Hexagonal Fe3Al4Sn6 from first principles

The starting structure is that of Mn3Al10 (P63/mmc), with Mn replaced by Fe, and the Al on one of its sites replaced by Sn.

VASP relaxed the atoms and the lattice in PBE, with PBE PAW potentials (Al, Fe_pv, Sn_d), a 520 eV cutoff, Gaussian smearing of 0.1 eV and 4×4×3 k-points along the computed cell's own vectors. The spins are collinear and spin–orbit coupling is left out, so no moment has an orbital part. An atom's moment is the part within a sphere round it, so the atoms' moments needn't add up to the cell's. In a test, such moments on V to Ni lay typically 0.2 to 0.4 μB from measured ordered moments. In a test, a search of spin orders like the one below ended with antiparallel spins for three in four known antiferromagnets, and with parallel ones for seven in eight ferromagnets.

Computing times, on virtual CPUs of a shared server
Method | k-points | Work | Runs | Total CPU time
PBE (VASP) | 4×4×3 | 1 cell of 26 atoms, relaxed | 9 | 30 h
A total includes any relaxation, mostly from another method's geometry, and further runs for band edges, spin states, other properties or references, whose cells and meshes can differ.

The PBE formation energy is against the pure elements, each relaxed by the same method, and has no fitted corrections. In a test on known compounds, such values lay typically 0.05 eV per atom from measured enthalpies, and over 0.18 in one case of ten.

The crystal is hexagonal (P63/mmc). Its 26-atom cell in JSON:
{"lattice_angstrom": [[8.1863, 0.0, 0.0], [-4.0932, 7.0895, 0.0], [0.0, 0.0, 8.4105]], "species": ["Al", "Al", "Al", "Al", "Al", "Al", "Al", "Al", "Fe", "Fe", "Fe", "Fe", "Fe", "Fe", "Sn", "Sn", "Sn", "Sn", "Sn", "Sn", "Sn", "Sn", "Sn", "Sn", "Sn", "Sn"], "fractional": [[0.0, 0.0, 0.0], [0.0, 0.0, 0.5], [0.451, 0.902, 0.25], [0.549, 0.451, 0.75], [0.902, 0.451, 0.75], [0.098, 0.549, 0.25], [0.451, 0.549, 0.25], [0.549, 0.098, 0.75], [0.1331, 0.2662, 0.25], [0.8669, 0.1331, 0.75], [0.2662, 0.1331, 0.75], [0.7338, 0.8669, 0.25], [0.1331, 0.8669, 0.25], [0.8669, 0.7338, 0.75], [0.2006, 0.4012, 0.9322], [0.7994, 0.2006, 0.4322], [0.4012, 0.2006, 0.4322], [0.5988, 0.7994, 0.9322], [0.2006, 0.7994, 0.9322], [0.7994, 0.5988, 0.0678], [0.7994, 0.2006, 0.0678], [0.7994, 0.5988, 0.4322], [0.4012, 0.2006, 0.0678], [0.5988, 0.7994, 0.5678], [0.2006, 0.4012, 0.5678], [0.2006, 0.7994, 0.5678]]}

Spin moments in μB, in the same order of atoms:
PBE: 0.00 0.00 −0.03 0.03 0.03 −0.03 −0.03 0.03 1.26 −1.26 −1.26 1.26 1.26 −1.26 0.01 −0.01 −0.01 0.01 0.01 −0.01 −0.01 −0.01 −0.01 0.01 0.01 0.01

Property | Method and value
Net spin moment of the 26-atom cell | PBE gives 0.00 μB
Formation energy | PBE gives 0.098 eV/atom
Volume | PBE gives 18.77 Å³ per atom

In PBE the state given has antiparallel spins that cancel, and no gap or one of under 0.1 eV. Its spins started with sizes of 3 μB on Fe. The crystal was first relaxed from a start with parallel spins, and two other patterns of signs were then tried at that geometry. The lower lay 5 meV per atom of Fe below the first state, so it was relaxed in its turn and is the one given. The first had no atom with a moment of 0.1 μB or more, with a net moment of 0.00 μB for this cell. So small a difference leaves the true order open. The relaxation kept the symmetry of the atoms and their starting spins. Any distortions of under 0.02 Å were then averaged out.

As the formation energy is positive, the crystal is unstable against its elements in this method.